Relaxed structures: SnGePAs

Superlattices of SnGePAs and PbGePAs were built with (001) interfaces. Each has n planes of Sn and then n of Pb, and n was varied. Indices refer to the conventional cell of the ordered crystal (Cm). Each stands free: its atoms and lattice relaxed, so the two kinds of layer share one in-plane lattice. The two pure crystals are given unstrained, in the same structure.

SnPbGe2P2As2 (Cm), 2 + 2 superlattice, relaxed in PBEsol:
{"group": "Cm", "cell": {"a": 7.04, "b": 3.749, "c": 25.931, "beta": 95.08}, "sites": [["As", "2a", 0.3149, 0.5, 0.8086], ["As", "2a", 0.3163, 0.5, 0.312], ["As", "2a", 0.3197, 0, 0.0526], ["As", "2a", 0.3228, 0, 0.5686], ["Ge", "2a", 0.2457, 0, 0.8758], ["Ge", "2a", 0.2479, 0.5, 0.631], ["Ge", "2a", 0.2595, 0.5, 0.1226], ["Ge", "2a", 0.2695, 0, 0.3782], ["P", "2a", 0.0623, 0, 0.6791], ["P", "2a", 0.0628, 0.5, 0.9225], ["P", "2a", 0.0847, 0, 0.1661], ["P", "2a", 0.0911, 0.5, 0.4227], ["Pb", "2a", 0.4877, 0, 0.2446], ["Pb", "2a", 0.4948, 0.5, 0.5005], ["Sn", "2a", 0.4892, 0, 0.7486], ["Sn", "2a", 0.4931, 0.5, 0.9934]]}
